Relaxed structures: LuYOsMg

In LuYOsMg, every Lu atom was replaced by Sc, La or Er. Each began in the structure of LuYOsMg, and the atoms and the lattice relaxed within its symmetry.

LaYOsMg (F-43m), held on the lattice of LuYOsMg, relaxed in PBEsol (VASP):
{"group": "F-43m", "cell": {"a": 6.913}, "sites": [["La", "4c", 0.25, 0.25, 0.25], ["Mg", "4b", 0, 0, 0.5], ["Os", "4a", 0, 0, 0], ["Y", "4d", 0.25, 0.25, 0.75]]}
